Relaxed structures: LaCo5P3

In LaCo5P3, one P atom in 12 (6-fold site) was replaced by Cl or As. All runs used one cell of 36 atoms, in which the atoms and the lattice relaxed.

LaCo5P3 (Cmcm), relaxed in r2SCAN (our DFT code):
{"group": "Cmcm", "cell": {"a": 3.604, "b": 11.377, "c": 11.35}, "sites": [["Co", "4a", 0, 0, 0], ["Co", "8f", 0, 0.1977, 0.0675], ["Co", "8f", 0, 0.4459, 0.6416], ["La", "4c", 0, 0.1628, 0.75], ["P", "4c", 0, 0.1087, 0.25], ["P", "8f", 0, 0.3827, 0.0371]]}

LaCo5P3 (Cmcm), relaxed in PBEsol (our DFT code):
{"group": "Cmcm", "cell": {"a": 3.582, "b": 11.329, "c": 11.295}, "sites": [["Co", "4a", 0, 0, 0], ["Co", "8f", 0, 0.1977, 0.0679], ["Co", "8f", 0, 0.4458, 0.6423], ["La", "4c", 0, 0.1627, 0.75], ["P", "4c", 0, 0.1086, 0.25], ["P", "8f", 0, 0.3828, 0.0377]]}

LaCo5P3 (started in Cmcm), relaxed in optPBE-vdW (VASP):
{"group": "P2_1/m", "cell": {"a": 3.645, "b": 11.474, "c": 6.04, "beta": 107.56}, "sites": [["Co", "2a", 0, 0, 0], ["Co", "4f", 0.1979, 0.0685, 0.3959], ["Co", "4f", 0.446, 0.6421, 0.8921], ["La", "2e", 0.1622, 0.75, 0.3246], ["P", "2e", 0.1091, 0.25, 0.2181], ["P", "4f", 0.3825, 0.038, 0.7649]]}

LaCo5P3 (Cmcm), relaxed in HSE06 (our DFT code):
{"group": "Cmcm", "cell": {"a": 3.589, "b": 11.326, "c": 11.266}, "sites": [["Co", "4a", 0, 0, 0], ["Co", "8f", 0, 0.1986, 0.0669], ["Co", "8f", 0, 0.4456, 0.6401], ["La", "4c", 0, 0.1653, 0.75], ["P", "4c", 0, 0.1068, 0.25], ["P", "8f", 0, 0.3836, 0.0371]]}

Cl substituting for P (6-fold site) in LaCo5P3 (Cmcm), 1 in 12, relaxed in r2SCAN (our DFT code):
36
Lattice="-1.794 5.7119 0 7.1759 0 0 -3.5879 0 -11.4099" pbc="T T T"
Co 3.589 0.005 -11.378
P -1.786 1.341 -11.008
P 1.786 1.352 -10.99
Co -1.791 3.451 -10.818
Co 1.79 3.448 -10.617
Co -3.582 5.115 -9.815
Co -0.005 5.123 -9.812
La 0.002 1.843 -8.557
La 3.593 1.832 -8.557
Cl -1.796 4.443 -8.557
P 1.793 4.444 -8.557
Co -3.582 5.115 -7.3
Co -0.005 5.123 -7.303
Co 1.79 3.448 -6.498
Co -1.791 3.451 -6.297
P -1.786 1.341 -6.107
P 1.786 1.352 -6.125
Co -0.001 0.022 -5.686
Co 3.589 0.005 -5.737
P 0.014 4.374 -5.261
P 3.574 4.367 -5.264
Co 0.015 2.263 -4.903
Co 3.573 2.253 -4.921
Co 1.808 0.613 -4.092
Co 5.367 0.601 -4.086
P 0 1.236 -2.858
La -1.794 3.85 -2.857
P 3.588 1.236 -2.847
La 1.794 3.85 -2.848
Co 1.779 0.601 -1.619
Co 5.395 0.613 -1.613
Co -0.014 2.253 -0.784
Co 3.603 2.263 -0.802
P -0.014 4.367 -0.441
P 3.602 4.374 -0.444
Co 3.587 0.022 -0.019

Cl substituting for P (6-fold site) in LaCo5P3 (Cmcm), 1 in 12, relaxed in PBEsol (our DFT code):
36
Lattice="-1.783 5.6834 0 7.1315 -0.0001 0 -3.5658 0.0001 -11.3347" pbc="T T T"
Co 3.566 0.008 -11.295
P -1.776 1.335 -10.924
P 1.776 1.343 -10.909
Co -1.78 3.434 -10.679
Co 1.779 3.433 -10.544
Co -3.549 5.08 -9.736
Co -0.017 5.086 -9.733
La -0.001 1.841 -8.501
La 3.57 1.826 -8.501
Cl -1.783 4.421 -8.501
P 1.783 4.431 -8.501
Co -3.549 5.08 -7.266
Co -0.017 5.086 -7.269
Co 1.779 3.433 -6.458
Co -1.78 3.434 -6.323
P -1.776 1.335 -6.078
P 1.776 1.343 -6.093
Co 3.566 0.008 -5.708
Co 0 0.013 -5.648
P 3.553 4.347 -5.225
P 0.012 4.353 -5.224
Co 3.555 2.245 -4.89
Co 0.011 2.253 -4.878
Co 1.798 0.611 -4.059
Co 5.332 0.602 -4.052
P 0 1.231 -2.842
P 3.565 1.231 -2.825
La -1.783 3.832 -2.84
La 1.783 3.832 -2.827
Co 1.767 0.602 -1.615
Co 5.364 0.611 -1.609
Co -0.01 2.245 -0.778
Co 3.577 2.253 -0.789
P -0.012 4.347 -0.442
P 3.578 4.353 -0.444
Co 3.566 0.013 -0.019

Cl substituting for P (6-fold site) in LaCo5P3 (Cmcm), 1 in 12, relaxed in optPBE-vdW (VASP):
36
Lattice="-1.8165 5.7848 0 7.2662 0.0001 0 -3.6331 0 -11.5308" pbc="T T T"
Co 3.634 0.006 -11.498
P -1.808 1.363 -11.113
P 1.807 1.373 -11.099
Co -1.813 3.496 -10.932
Co 1.812 3.491 -10.721
Co -3.635 5.184 -9.916
Co 0.002 5.192 -9.913
La 3.633 1.84 -8.648
La 0.006 1.856 -8.648
Cl -1.817 4.475 -8.648
P 1.816 4.497 -8.648
Co -3.635 5.184 -7.381
Co 0.002 5.192 -7.383
Co 1.812 3.491 -6.575
Co -1.813 3.496 -6.364
P -1.808 1.363 -6.183
P 1.807 1.373 -6.198
Co 0 0.028 -5.751
Co 3.634 0.006 -5.799
P 0.015 4.428 -5.305
P 3.618 4.419 -5.308
Co 3.617 2.284 -4.961
Co 0.017 2.297 -4.941
Co 1.83 0.618 -4.13
Co 5.435 0.607 -4.124
P 0 1.254 -2.888
P 3.633 1.254 -2.878
La -1.816 3.904 -2.888
La 1.817 3.904 -2.877
Co 1.802 0.607 -1.641
Co 5.463 0.618 -1.636
Co -0.016 2.284 -0.804
Co 3.65 2.297 -0.824
P -0.015 4.419 -0.457
P 3.648 4.428 -0.46
Co 3.633 0.028 -0.014

Cl substituting for P (6-fold site) in LaCo5P3 (Cmcm), 1 in 12, relaxed in HSE06 (our DFT code):
36
Lattice="-1.7833 5.694 0 7.1329 -0.0001 0 -3.5665 0 -11.346" pbc="T T T"
Co 3.568 0.004 -11.306
P -1.772 1.329 -10.95
P 1.772 1.341 -10.932
Co -1.78 3.43 -10.785
Co 1.78 3.424 -10.56
Co -3.562 5.101 -9.764
Co -0.005 5.108 -9.763
La 3.572 1.846 -8.509
La 0.007 1.856 -8.509
Cl -1.784 4.432 -8.509
P 1.781 4.424 -8.509
Co -3.562 5.101 -7.255
Co -0.005 5.108 -7.256
Co 1.78 3.424 -6.459
Co -1.78 3.43 -6.234
P -1.772 1.329 -6.069
P 1.772 1.341 -6.087
Co -0.002 0.012 -5.65
Co 3.568 0.004 -5.713
P 0.023 4.373 -5.225
P 3.542 4.366 -5.23
Co 0.019 2.266 -4.88
Co 3.548 2.26 -4.897
Co 1.796 0.618 -4.086
Co 5.334 0.613 -4.083
P -0.001 1.213 -2.842
P 3.566 1.213 -2.831
La -1.784 3.815 -2.841
La 1.783 3.815 -2.832
Co 1.768 0.613 -1.59
Co 5.363 0.618 -1.587
Co -0.019 2.26 -0.776
Co 3.585 2.266 -0.793
P -0.025 4.366 -0.443
P 3.59 4.373 -0.448
Co 3.565 0.012 -0.023

As substituting for P (6-fold site) in LaCo5P3 (Cmcm), 1 in 12, relaxed in r2SCAN (our DFT code):
36
Lattice="-1.809 5.7002 0 7.2355 -0.0002 0 -3.6177 0.0001 -11.3843" pbc="T T T"
P -1.809 1.332 -10.976
P 1.809 1.341 -10.972
Co -1.81 3.437 -10.694
Co 1.81 3.446 -10.622
Co -3.664 5.104 -9.798
Co 0.045 5.102 -9.798
La 3.61 1.829 -8.538
La 0.01 1.859 -8.538
As -1.811 4.446 -8.538
P 1.811 4.452 -8.538
Co -3.664 5.104 -7.279
Co 0.045 5.102 -7.279
Co 1.81 3.446 -6.454
Co -1.81 3.437 -6.382
P -1.809 1.332 -6.1
P 1.809 1.341 -6.104
Co 0 0.01 -5.689
Co 1.808 5.694 -5.657
P 0.001 4.363 -5.259
P 3.616 4.362 -5.26
Co 3.613 2.249 -4.913
Co 0.005 2.253 -4.908
Co 1.801 0.62 -4.075
Co 5.434 0.616 -4.072
P 3.618 1.237 -2.852
P 0 1.237 -2.84
La -1.809 3.843 -2.845
La 1.809 3.843 -2.848
Co 1.816 0.616 -1.62
Co 5.419 0.62 -1.618
Co -0.005 2.249 -0.779
Co 3.622 2.253 -0.784
P -0.002 4.362 -0.432
P 3.619 4.363 -0.433
Co 3.618 0.01 -0.004
Co -1.809 5.694 -0.035

As substituting for P (6-fold site) in LaCo5P3 (Cmcm), 1 in 12, relaxed in PBEsol (our DFT code):
36
Lattice="-1.7984 5.6758 0 7.1929 -0.0002 0 -3.5965 0.0001 -11.3273" pbc="T T T"
P -1.799 1.326 -10.914
P 1.799 1.334 -10.911
Co -1.799 3.423 -10.636
Co 1.799 3.43 -10.566
Co -3.643 5.08 -9.74
Co 0.046 5.078 -9.74
La 3.589 1.82 -8.496
La 0.009 1.851 -8.496
As -1.8 4.427 -8.496
P 1.8 4.432 -8.496
Co -3.643 5.08 -7.251
Co 0.046 5.078 -7.251
Co -1.799 3.423 -6.355
Co 1.799 3.43 -6.425
P -1.799 1.326 -6.077
P 1.799 1.334 -6.08
Co 0 0.011 -5.662
Co 1.798 5.669 -5.627
P 0.001 4.345 -5.226
P 3.595 4.344 -5.228
Co 0.005 2.244 -4.88
Co 3.592 2.24 -4.886
Co 1.79 0.618 -4.046
Co 5.403 0.615 -4.045
P 0 1.23 -2.824
P 3.596 1.23 -2.839
La -1.798 3.827 -2.831
La 1.798 3.827 -2.833
Co 1.807 0.615 -1.619
Co 5.386 0.618 -1.617
Co -0.005 2.24 -0.778
Co 3.601 2.244 -0.784
P -0.001 4.345 -0.436
P 3.597 4.345 -0.437
Co 3.597 0.011 -0.001
Co -1.799 5.669 -0.037

As substituting for P (6-fold site) in LaCo5P3 (Cmcm), 1 in 12, relaxed in optPBE-vdW (VASP):
36
Lattice="-1.8301 5.7711 0 7.3197 -0.0002 0 -3.6599 0.0001 -11.5091" pbc="T T T"
P -1.83 1.352 -11.086
P 1.83 1.361 -11.083
Co -1.831 3.478 -10.808
Co 1.831 3.485 -10.728
Co -3.709 5.169 -9.9
Co 0.049 5.167 -9.9
La 3.651 1.842 -8.632
La 0.01 1.878 -8.632
As -1.833 4.496 -8.632
P 1.832 4.502 -8.632
Co -3.709 5.169 -7.364
Co 0.049 5.167 -7.363
Co -1.831 3.478 -6.456
Co 1.831 3.485 -6.536
P -1.83 1.352 -6.177
P 1.83 1.361 -6.181
Co 0 0.013 -5.755
Co 1.829 5.763 -5.716
P 0.001 4.414 -5.306
P 3.658 4.413 -5.308
Co 3.654 2.28 -4.957
Co 0.006 2.285 -4.949
Co 1.821 0.627 -4.114
Co 5.499 0.622 -4.112
P 0 1.255 -2.869
P 3.66 1.255 -2.885
La -1.83 3.897 -2.876
La 1.83 3.897 -2.878
Co 1.839 0.622 -1.642
Co 5.481 0.627 -1.64
Co -0.006 2.28 -0.797
Co 3.665 2.285 -0.806
P -0.001 4.413 -0.447
P 3.661 4.414 -0.449
Co 3.66 0.013 0
Co -1.831 5.763 -0.038

As substituting for P (6-fold site) in LaCo5P3 (Cmcm), 1 in 12, relaxed in HSE06 (our DFT code):
36
Lattice="-1.8014 5.6751 0 7.2045 -0.0004 0 -3.6022 0.0002 -11.3024" pbc="T T T"
P -1.801 1.319 -10.896
P 1.801 1.326 -10.893
Co -1.803 3.415 -10.623
Co 1.803 3.421 -10.553
Co -3.645 5.075 -9.742
Co 0.042 5.071 -9.742
La 3.594 1.845 -8.477
La 0.01 1.883 -8.477
As -1.804 4.448 -8.477
P 1.803 4.452 -8.477
Co -3.645 5.075 -7.212
Co 0.042 5.071 -7.212
Co 1.803 3.421 -6.4
Co -1.803 3.415 -6.331
P -1.801 1.319 -6.057
P 1.801 1.326 -6.061
Co 0 0.008 -5.646
Co 1.801 5.669 -5.621
P 0.002 4.355 -5.218
P 3.6 4.353 -5.22
Co 0.005 2.254 -4.881
Co 3.597 2.25 -4.883
Co 1.796 0.623 -4.064
Co 5.409 0.619 -4.062
P 0 1.206 -2.822
P 3.602 1.206 -2.829
La -1.801 3.797 -2.825
La 1.801 3.797 -2.826
Co 1.806 0.619 -1.589
Co 5.398 0.623 -1.588
Co -0.005 2.25 -0.768
Co 3.607 2.253 -0.77
P -0.003 4.353 -0.431
P 3.604 4.354 -0.433
Co 3.602 0.008 -0.005
Co -1.802 5.669 -0.03
